Relaxed structures: Ti2Ni3CuAl2

In Ti2Ni3CuAl2, one Ni atom in 12 (next to 3 Al, 1 Cu, 3 Ni and 4 Ti) was replaced by Co, Pd or Ag. All runs used one cell of 32 atoms, in which the atoms and the lattice relaxed.

Ti2Ni3CuAl2 (P3m1), relaxed in r2SCAN:
{"group": "P3m1", "cell": {"a": 4.02, "c": 7.579}, "sites": [["Al", "1b", "1/3", "2/3", 0.2447], ["Al", "1b", "1/3", "2/3", 0.723], ["Cu", "1c", "2/3", "1/3", 0.8277], ["Ni", "1a", 0, 0, 0.3286], ["Ni", "1a", 0, 0, 0.6616], ["Ni", "1c", "2/3", "1/3", 0.1535], ["Ti", "1a", 0, 0, 0.0004], ["Ti", "1c", "2/3", "1/3", 0.4856]]}

Ti2Ni3CuAl2 (P3m1), relaxed in PBEsol:
{"group": "P3m1", "cell": {"a": 4.012, "c": 7.522}, "sites": [["Al", "1b", "1/3", "2/3", 0.2434], ["Al", "1b", "1/3", "2/3", 0.7252], ["Cu", "1c", "2/3", "1/3", 0.828], ["Ni", "1a", 0, 0, 0.3287], ["Ni", "1a", 0, 0, 0.6607], ["Ni", "1c", "2/3", "1/3", 0.1535], ["Ti", "1a", 0, 0, 0.9998], ["Ti", "1c", "2/3", "1/3", 0.4858]]}

Ti2Ni3CuAl2 (P3m1), relaxed in r2SCAN+rVV10:
{"group": "P3m1", "cell": {"a": 4.01, "c": 7.556}, "sites": [["Al", "1a", 0, 0, 0.2765], ["Al", "1a", 0, 0, 0.7555], ["Cu", "1b", "1/3", "2/3", 0.1722], ["Ni", "1b", "1/3", "2/3", 0.8466], ["Ni", "1c", "2/3", "1/3", 0.3386], ["Ni", "1c", "2/3", "1/3", 0.6713], ["Ti", "1b", "1/3", "2/3", 0.5143], ["Ti", "1c", "2/3", "1/3", 0.9998]]}

Ti2Ni3CuAl2 (P3m1), relaxed in HSE06:
{"group": "P3m1", "cell": {"a": 4.018, "c": 7.573}, "sites": [["Al", "1a", 0, 0, 0.2789], ["Al", "1a", 0, 0, 0.7557], ["Cu", "1b", "1/3", "2/3", 0.1725], ["Ni", "1b", "1/3", "2/3", 0.8451], ["Ni", "1c", "2/3", "1/3", 0.3369], ["Ni", "1c", "2/3", "1/3", 0.6721], ["Ti", "1b", "1/3", "2/3", 0.5157], ["Ti", "1c", "2/3", "1/3", 0.9979]]}

Ti2Ni3CuAl2 (P3m1), relaxed in HISS:
{"group": "P3m1", "cell": {"a": 4.002, "c": 7.544}, "sites": [["Al", "1b", "1/3", "2/3", 0.2446], ["Al", "1b", "1/3", "2/3", 0.7206], ["Cu", "1c", "2/3", "1/3", 0.8271], ["Ni", "1a", 0, 0, 0.3274], ["Ni", "1a", 0, 0, 0.6638], ["Ni", "1c", "2/3", "1/3", 0.1555], ["Ti", "1a", 0, 0, 0.0023], ["Ti", "1c", "2/3", "1/3", 0.4839]]}

Co substituting for Ni (next to 3 Al, 1 Cu, 3 Ni and 4 Ti) in Ti2Ni3CuAl2 (P3m1), 1 in 12, relaxed in r2SCAN:
{"group": "P3m1", "cell": {"a": 8.031, "c": 7.588}, "sites": [["Al", "1a", 0, 0, 0.2375], ["Al", "1a", 0, 0, 0.7345], ["Al", "3d", 0, 0.5, 0.2436], ["Al", "3d", 0.001, 0.5005, 0.7209], ["Co", "1c", "2/3", "1/3", 0.1497], ["Cu", "1c", "2/3", "1/3", 0.8217], ["Cu", "3d", 0.167, 0.3341, 0.8295], ["Ni", "1b", "1/3", "2/3", 0.3314], ["Ni", "1b", "1/3", "2/3", 0.6622], ["Ni", "3d", 0.1669, 0.3338, 0.1545], ["Ni", "3d", 0.3322, 0.1661, 0.6609], ["Ni", "3d", 0.3329, 0.1665, 0.3296], ["Ti", "1b", "1/3", "2/3", 0.002], ["Ti", "1c", "2/3", "1/3", 0.4807], ["Ti", "3d", 0.1645, 0.329, 0.4861], ["Ti", "3d", 0.3432, 0.1716, 0.0019]]}

Co substituting for Ni (next to 3 Al, 1 Cu, 3 Ni and 4 Ti) in Ti2Ni3CuAl2 (P3m1), 1 in 12, relaxed in PBEsol:
{"group": "P3m1", "cell": {"a": 8.018, "c": 7.527}, "sites": [["Al", "1a", 0, 0, 0.2361], ["Al", "1a", 0, 0, 0.7366], ["Al", "3d", 0.0001, 0.5001, 0.2428], ["Al", "3d", 0.0009, 0.5004, 0.7228], ["Co", "1c", "2/3", "1/3", 0.1499], ["Cu", "1c", "2/3", "1/3", 0.822], ["Cu", "3d", 0.1671, 0.3342, 0.8297], ["Ni", "1b", "1/3", "2/3", 0.3315], ["Ni", "1b", "1/3", "2/3", 0.6614], ["Ni", "3d", 0.1668, 0.3337, 0.1544], ["Ni", "3d", 0.3321, 0.1661, 0.6602], ["Ni", "3d", 0.3329, 0.1665, 0.3297], ["Ti", "1b", "1/3", "2/3", 0.0013], ["Ti", "1c", "2/3", "1/3", 0.4807], ["Ti", "3d", 0.1644, 0.3288, 0.4863], ["Ti", "3d", 0.343, 0.1715, 0.0012]]}

Co substituting for Ni (next to 3 Al, 1 Cu, 3 Ni and 4 Ti) in Ti2Ni3CuAl2 (P3m1), 1 in 12, relaxed in r2SCAN+rVV10:
{"group": "P3m1", "cell": {"a": 8.013, "c": 7.564}, "sites": [["Al", "1b", "1/3", "2/3", 0.2374], ["Al", "1b", "1/3", "2/3", 0.7349], ["Al", "3d", 0.3334, 0.1667, 0.2435], ["Al", "3d", 0.3342, 0.1671, 0.7213], ["Co", "1a", 0, 0, 0.1496], ["Cu", "1a", 0, 0, 0.8218], ["Cu", "3d", 0.5004, 0.0007, 0.8296], ["Ni", "1c", "2/3", "1/3", 0.3315], ["Ni", "1c", "2/3", "1/3", 0.6619], ["Ni", "3d", 0.1669, 0.3338, 0.3297], ["Ni", "3d", 0.1673, 0.3345, 0.6607], ["Ni", "3d", 0.5002, 0.0004, 0.1544], ["Ti", "1a", 0, 0, 0.4809], ["Ti", "1c", "2/3", "1/3", 0.0017], ["Ti", "3d", 0.0042, 0.5021, 0.4862], ["Ti", "3d", 0.1618, 0.3236, 0.0016]]}

Co substituting for Ni (next to 3 Al, 1 Cu, 3 Ni and 4 Ti) in Ti2Ni3CuAl2 (P3m1), 1 in 12, relaxed in HSE06:
{"group": "P3m1", "cell": {"a": 8.025, "c": 7.587}, "sites": [["Al", "1a", 0, 0, 0.2344], ["Al", "1a", 0, 0, 0.7377], ["Al", "3d", 0.0005, 0.5003, 0.2437], ["Al", "3d", 0.0019, 0.5009, 0.7171], ["Co", "1c", "2/3", "1/3", 0.1502], ["Cu", "1c", "2/3", "1/3", 0.8194], ["Cu", "3d", 0.1671, 0.3342, 0.8301], ["Ni", "1b", "1/3", "2/3", 0.3322], ["Ni", "1b", "1/3", "2/3", 0.6646], ["Ni", "3d", 0.1669, 0.3338, 0.1565], ["Ni", "3d", 0.3321, 0.166, 0.662], ["Ni", "3d", 0.3335, 0.1668, 0.3283], ["Ti", "1b", "1/3", "2/3", 0.0044], ["Ti", "1c", "2/3", "1/3", 0.4783], ["Ti", "3d", 0.1632, 0.3263, 0.4852], ["Ti", "3d", 0.3472, 0.1736, 0.0036]]}

Co substituting for Ni (next to 3 Al, 1 Cu, 3 Ni and 4 Ti) in Ti2Ni3CuAl2 (P3m1), 1 in 12, relaxed in HISS:
{"group": "P3m1", "cell": {"a": 7.989, "c": 7.562}, "sites": [["Al", "1a", 0, 0, 0.2334], ["Al", "1a", 0, 0, 0.739], ["Al", "3d", 0.0007, 0.5004, 0.2442], ["Al", "3d", 0.0021, 0.5011, 0.7157], ["Co", "1c", "2/3", "1/3", 0.1507], ["Cu", "1c", "2/3", "1/3", 0.8183], ["Cu", "3d", 0.1671, 0.3342, 0.83], ["Ni", "1b", "1/3", "2/3", 0.332], ["Ni", "1b", "1/3", "2/3", 0.6657], ["Ni", "3d", 0.1669, 0.3338, 0.1574], ["Ni", "3d", 0.332, 0.166, 0.6626], ["Ni", "3d", 0.3337, 0.1669, 0.3276], ["Ti", "1b", "1/3", "2/3", 0.0049], ["Ti", "1c", "2/3", "1/3", 0.4778], ["Ti", "3d", 0.1626, 0.3252, 0.485], ["Ti", "3d", 0.3485, 0.1743, 0.0038]]}

Pd substituting for Ni (next to 3 Al, 1 Cu, 3 Ni and 4 Ti) in Ti2Ni3CuAl2 (P3m1), 1 in 12, relaxed in r2SCAN:
{"group": "P3m1", "cell": {"a": 8.072, "c": 7.621}, "sites": [["Al", "1a", 0, 0, 0.2489], ["Al", "1a", 0, 0, 0.717], ["Al", "3d", 0.0002, 0.5001, 0.7225], ["Al", "3d", 0.0052, 0.5026, 0.2496], ["Cu", "1c", "2/3", "1/3", 0.8199], ["Cu", "3d", 0.1668, 0.3337, 0.8267], ["Ni", "1b", "1/3", "2/3", 0.3291], ["Ni", "1b", "1/3", "2/3", 0.6628], ["Ni", "3d", 0.1662, 0.3323, 0.1536], ["Ni", "3d", 0.3303, 0.1651, 0.33], ["Ni", "3d", 0.3333, 0.1666, 0.6616], ["Pd", "1c", "2/3", "1/3", 0.1482], ["Ti", "1b", "1/3", "2/3", 0.0004], ["Ti", "1c", "2/3", "1/3", 0.4911], ["Ti", "3d", 0.1667, 0.3335, 0.4861], ["Ti", "3d", 0.3227, 0.1614, 0.9977]]}

Pd substituting for Ni (next to 3 Al, 1 Cu, 3 Ni and 4 Ti) in Ti2Ni3CuAl2 (P3m1), 1 in 12, relaxed in PBEsol:
{"group": "P3m1", "cell": {"a": 8.056, "c": 7.563}, "sites": [["Al", "1b", "1/3", "2/3", 0.2473], ["Al", "1b", "1/3", "2/3", 0.7196], ["Al", "3d", 0.3336, 0.1668, 0.7254], ["Al", "3d", 0.3386, 0.1693, 0.2479], ["Cu", "1a", 0, 0, 0.82], ["Cu", "3d", 0.5002, 0.0003, 0.8271], ["Ni", "1c", "2/3", "1/3", 0.3294], ["Ni", "1c", "2/3", "1/3", 0.6618], ["Ni", "3d", 0.001, 0.5005, 0.1535], ["Ni", "3d", 0.1667, 0.3334, 0.6606], ["Ni", "3d", 0.1681, 0.3362, 0.3298], ["Pd", "1a", 0, 0, 0.1486], ["Ti", "1a", 0, 0, 0.4912], ["Ti", "1c", "2/3", "1/3", 0.9997], ["Ti", "3d", 0.1718, 0.3435, 0.9971], ["Ti", "3d", 0.5001, 0.0002, 0.4863]]}

Pd substituting for Ni (next to 3 Al, 1 Cu, 3 Ni and 4 Ti) in Ti2Ni3CuAl2 (P3m1), 1 in 12, relaxed in r2SCAN+rVV10:
{"group": "P3m1", "cell": {"a": 8.053, "c": 7.598}, "sites": [["Al", "1a", 0, 0, 0.2488], ["Al", "1a", 0, 0, 0.7173], ["Al", "3d", 0.0002, 0.5001, 0.7231], ["Al", "3d", 0.0052, 0.5026, 0.2494], ["Cu", "1c", "2/3", "1/3", 0.82], ["Cu", "3d", 0.1668, 0.3337, 0.8268], ["Ni", "1b", "1/3", "2/3", 0.3293], ["Ni", "1b", "1/3", "2/3", 0.6625], ["Ni", "3d", 0.1662, 0.3324, 0.1535], ["Ni", "3d", 0.3303, 0.1652, 0.3301], ["Ni", "3d", 0.3333, 0.1667, 0.6613], ["Pd", "1c", "2/3", "1/3", 0.1481], ["Ti", "1b", "1/3", "2/3", 0.0001], ["Ti", "1c", "2/3", "1/3", 0.4911], ["Ti", "3d", 0.1668, 0.3336, 0.4863], ["Ti", "3d", 0.3227, 0.1614, 0.9974]]}

Pd substituting for Ni (next to 3 Al, 1 Cu, 3 Ni and 4 Ti) in Ti2Ni3CuAl2 (P3m1), 1 in 12, relaxed in HSE06:
{"group": "P3m1", "cell": {"a": 8.07, "c": 7.613}, "sites": [["Al", "1a", 0, 0, 0.2488], ["Al", "1a", 0, 0, 0.7154], ["Al", "3d", 0.0002, 0.5001, 0.7212], ["Al", "3d", 0.0054, 0.5027, 0.2485], ["Cu", "1c", "2/3", "1/3", 0.8205], ["Cu", "3d", 0.1668, 0.3337, 0.8264], ["Ni", "1b", "1/3", "2/3", 0.3281], ["Ni", "1b", "1/3", "2/3", 0.6639], ["Ni", "3d", 0.1661, 0.3323, 0.1548], ["Ni", "3d", 0.3302, 0.1651, 0.3292], ["Ni", "3d", 0.3332, 0.1666, 0.663], ["Pd", "1c", "2/3", "1/3", 0.1498], ["Ti", "1b", "1/3", "2/3", 0.0017], ["Ti", "1c", "2/3", "1/3", 0.4909], ["Ti", "3d", 0.1667, 0.3334, 0.4848], ["Ti", "3d", 0.3229, 0.1615, 0.9994]]}

Pd substituting for Ni (next to 3 Al, 1 Cu, 3 Ni and 4 Ti) in Ti2Ni3CuAl2 (P3m1), 1 in 12, relaxed in HISS:
{"group": "P3m1", "cell": {"a": 8.038, "c": 7.585}, "sites": [["Al", "1a", 0, 0, 0.2495], ["Al", "1a", 0, 0, 0.7146], ["Al", "3d", 0.0001, 0.5001, 0.7207], ["Al", "3d", 0.0057, 0.5028, 0.2489], ["Cu", "1c", "2/3", "1/3", 0.8199], ["Cu", "3d", 0.1668, 0.3336, 0.8259], ["Ni", "1b", "1/3", "2/3", 0.3276], ["Ni", "1b", "1/3", "2/3", 0.6647], ["Ni", "3d", 0.1661, 0.3323, 0.1554], ["Ni", "3d", 0.3301, 0.1651, 0.3288], ["Ni", "3d", 0.3332, 0.1666, 0.6637], ["Pd", "1c", "2/3", "1/3", 0.1498], ["Ti", "1b", "1/3", "2/3", 0.0018], ["Ti", "1c", "2/3", "1/3", 0.4907], ["Ti", "3d", 0.1667, 0.3334, 0.4844], ["Ti", "3d", 0.3226, 0.1613, 0.9995]]}

Ag substituting for Ni (next to 3 Al, 1 Cu, 3 Ni and 4 Ti) in Ti2Ni3CuAl2 (P3m1), 1 in 12, relaxed in r2SCAN:
{"group": "P3m1", "cell": {"a": 8.095, "c": 7.618}, "sites": [["Ag", "1c", "2/3", "1/3", 0.1446], ["Al", "1a", 0, 0, 0.2547], ["Al", "1a", 0, 0, 0.7121], ["Al", "3d", 0.0077, 0.5038, 0.2547], ["Al", "3d", 0.5001, 0.0002, 0.7226], ["Cu", "1c", "2/3", "1/3", 0.8199], ["Cu", "3d", 0.1672, 0.3344, 0.8255], ["Ni", "1b", "1/3", "2/3", 0.33], ["Ni", "1b", "1/3", "2/3", 0.6634], ["Ni", "3d", 0.1662, 0.3325, 0.1536], ["Ni", "3d", 0.331, 0.1655, 0.3278], ["Ni", "3d", 0.3337, 0.1669, 0.6611], ["Ti", "1b", "1/3", "2/3", 0.0005], ["Ti", "1c", "2/3", "1/3", 0.4932], ["Ti", "3d", 0.1671, 0.3342, 0.4868], ["Ti", "3d", 0.3117, 0.1559, 0.9954]]}

Ag substituting for Ni (next to 3 Al, 1 Cu, 3 Ni and 4 Ti) in Ti2Ni3CuAl2 (P3m1), 1 in 12, relaxed in PBEsol:
{"group": "P3m1", "cell": {"a": 8.076, "c": 7.565}, "sites": [["Ag", "1c", "2/3", "1/3", 0.1451], ["Al", "1a", 0, 0, 0.2539], ["Al", "1a", 0, 0, 0.7127], ["Al", "3d", 0.0075, 0.5037, 0.2529], ["Al", "3d", 0.5001, 0.0002, 0.7258], ["Cu", "1c", "2/3", "1/3", 0.8201], ["Cu", "3d", 0.1671, 0.3342, 0.8259], ["Ni", "1b", "1/3", "2/3", 0.3298], ["Ni", "1b", "1/3", "2/3", 0.6623], ["Ni", "3d", 0.1663, 0.3325, 0.1535], ["Ni", "3d", 0.331, 0.1655, 0.3279], ["Ni", "3d", 0.3339, 0.1669, 0.6601], ["Ti", "1b", "1/3", "2/3", 0.9997], ["Ti", "1c", "2/3", "1/3", 0.4936], ["Ti", "3d", 0.1676, 0.3351, 0.4869], ["Ti", "3d", 0.3122, 0.1561, 0.9949]]}

Ag substituting for Ni (next to 3 Al, 1 Cu, 3 Ni and 4 Ti) in Ti2Ni3CuAl2 (P3m1), 1 in 12, relaxed in r2SCAN+rVV10:
{"group": "P3m1", "cell": {"a": 8.075, "c": 7.596}, "sites": [["Ag", "1c", "2/3", "1/3", 0.1446], ["Al", "1a", 0, 0, 0.2546], ["Al", "1a", 0, 0, 0.7123], ["Al", "3d", 0.0076, 0.5038, 0.2543], ["Al", "3d", 0.5001, 0.0003, 0.7234], ["Cu", "1c", "2/3", "1/3", 0.8201], ["Cu", "3d", 0.1672, 0.3344, 0.8256], ["Ni", "1b", "1/3", "2/3", 0.3301], ["Ni", "1b", "1/3", "2/3", 0.6632], ["Ni", "3d", 0.1663, 0.3325, 0.1535], ["Ni", "3d", 0.3311, 0.1655, 0.3279], ["Ni", "3d", 0.3338, 0.1669, 0.6608], ["Ti", "1b", "1/3", "2/3", 0.0002], ["Ti", "1c", "2/3", "1/3", 0.4932], ["Ti", "3d", 0.1672, 0.3345, 0.4869], ["Ti", "3d", 0.3118, 0.1559, 0.9952]]}

Ag substituting for Ni (next to 3 Al, 1 Cu, 3 Ni and 4 Ti) in Ti2Ni3CuAl2 (P3m1), 1 in 12, relaxed in HSE06:
{"group": "P3m1", "cell": {"a": 8.096, "c": 7.606}, "sites": [["Ag", "1a", 0, 0, 0.1464], ["Al", "1b", "1/3", "2/3", 0.2556], ["Al", "1b", "1/3", "2/3", 0.7095], ["Al", "3d", 0.3329, 0.1664, 0.7219], ["Al", "3d", 0.3413, 0.1707, 0.2532], ["Cu", "1a", 0, 0, 0.8209], ["Cu", "3d", 0.5006, 0.0011, 0.8249], ["Ni", "1c", "2/3", "1/3", 0.3284], ["Ni", "1c", "2/3", "1/3", 0.6642], ["Ni", "3d", 0.0011, 0.5006, 0.1545], ["Ni", "3d", 0.1666, 0.3332, 0.6626], ["Ni", "3d", 0.1679, 0.3357, 0.3272], ["Ti", "1a", 0, 0, 0.4939], ["Ti", "1c", "2/3", "1/3", 0.0012], ["Ti", "3d", 0.1779, 0.3558, 0.9972], ["Ti", "3d", 0.5008, 0.0016, 0.4853]]}

Ag substituting for Ni (next to 3 Al, 1 Cu, 3 Ni and 4 Ti) in Ti2Ni3CuAl2 (P3m1), 1 in 12, relaxed in HISS:
{"group": "P3m1", "cell": {"a": 8.064, "c": 7.578}, "sites": [["Ag", "1c", "2/3", "1/3", 0.1464], ["Al", "1a", 0, 0, 0.2563], ["Al", "1a", 0, 0, 0.7088], ["Al", "3d", 0.0083, 0.5041, 0.2534], ["Al", "3d", 0.5003, 0.0005, 0.7216], ["Cu", "1c", "2/3", "1/3", 0.8206], ["Cu", "3d", 0.1672, 0.3345, 0.8243], ["Ni", "1b", "1/3", "2/3", 0.3279], ["Ni", "1b", "1/3", "2/3", 0.6648], ["Ni", "3d", 0.1661, 0.3321, 0.1551], ["Ni", "3d", 0.3311, 0.1655, 0.3268], ["Ni", "3d", 0.3334, 0.1667, 0.6633], ["Ti", "1b", "1/3", "2/3", 0.0012], ["Ti", "1c", "2/3", "1/3", 0.4939], ["Ti", "3d", 0.1675, 0.335, 0.485], ["Ti", "3d", 0.31, 0.155, 0.9975]]}
